Relaxed structures: CoPt2PdSi4

In CoPt2PdSi4, every Pd atom was replaced by Ni or Ru. Each began in the structure of CoPt2PdSi4, and the atoms and the lattice relaxed within its symmetry.

CoPt2PdSi4 (Pm), relaxed in r2SCAN (VASP):
{"group": "Pm", "cell": {"a": 5.402, "b": 3.496, "c": 5.957, "beta": 90.25}, "sites": [["Co", "1b", 0.9982, 0.5, 0.1997], ["Pd", "1a", 0.0015, 0, 0.8144], ["Pt", "1a", 0.4975, 0, 0.6959], ["Pt", "1b", 0.4963, 0.5, 0.301], ["Si", "1a", 0.1631, 0, 0.4056], ["Si", "1a", 0.6978, 0, 0.0911], ["Si", "1b", 0.3129, 0.5, 0.9285], ["Si", "1b", 0.8327, 0.5, 0.5638]]}

CoPt2RuSi4 (Pm), spin-polarized, relaxed in r2SCAN (VASP):
{"group": "Pm", "cell": {"a": 5.429, "b": 3.318, "c": 6.13, "beta": 90.58}, "sites": [["Co", "1b", 0.0007, 0.5, 0.2071], ["Pt", "1a", 0.4998, 0, 0.7005], ["Pt", "1b", 0.4996, 0.5, 0.2921], ["Ru", "1a", 0.0019, 0, 0.8071], ["Si", "1a", 0.1594, 0, 0.4249], ["Si", "1a", 0.7031, 0, 0.0755], ["Si", "1b", 0.3014, 0.5, 0.9325], ["Si", "1b", 0.8341, 0.5, 0.5603]]}

CoPt2RuSi4 (Pm), spin-polarized, relaxed in PBEsol (VASP):
{"group": "Pm", "cell": {"a": 5.418, "b": 3.292, "c": 6.116, "beta": 90.53}, "sites": [["Co", "1b", 0.9983, 0.5, 0.2048], ["Pt", "1a", 0.5015, 0, 0.6996], ["Pt", "1b", 0.4968, 0.5, 0.2952], ["Ru", "1a", 0.0034, 0, 0.8062], ["Si", "1a", 0.1605, 0, 0.4238], ["Si", "1a", 0.7049, 0, 0.0761], ["Si", "1b", 0.3025, 0.5, 0.9341], ["Si", "1b", 0.8321, 0.5, 0.5602]]}

CoPt2NiSi4 (Pm), held on the lattice of CoPt2PdSi4, relaxed in r2SCAN (VASP):
{"group": "Pm", "cell": {"a": 5.403, "b": 3.495, "c": 5.958, "beta": 90.24}, "sites": [["Co", "1b", 0.9987, 0.5, 0.197], ["Ni", "1a", 0.001, 0, 0.8056], ["Pt", "1a", 0.4961, 0, 0.7027], ["Pt", "1b", 0.5015, 0.5, 0.2989], ["Si", "1a", 0.1611, 0, 0.4152], ["Si", "1a", 0.7077, 0, 0.0813], ["Si", "1b", 0.296, 0.5, 0.9241], ["Si", "1b", 0.838, 0.5, 0.5753]]}

CoPt2NiSi4 (Pm), held on the lattice of CoPt2PdSi4, relaxed in PBEsol (VASP):
{"group": "Pm", "cell": {"a": 5.383, "b": 3.485, "c": 5.922, "beta": 90.26}, "sites": [["Co", "1b", 0.9964, 0.5, 0.1954], ["Ni", "1a", 0.0033, 0, 0.8068], ["Pt", "1a", 0.4985, 0, 0.7003], ["Pt", "1b", 0.4989, 0.5, 0.3014], ["Si", "1a", 0.1618, 0, 0.4122], ["Si", "1a", 0.7078, 0, 0.0826], ["Si", "1b", 0.2961, 0.5, 0.9232], ["Si", "1b", 0.8373, 0.5, 0.5781]]}
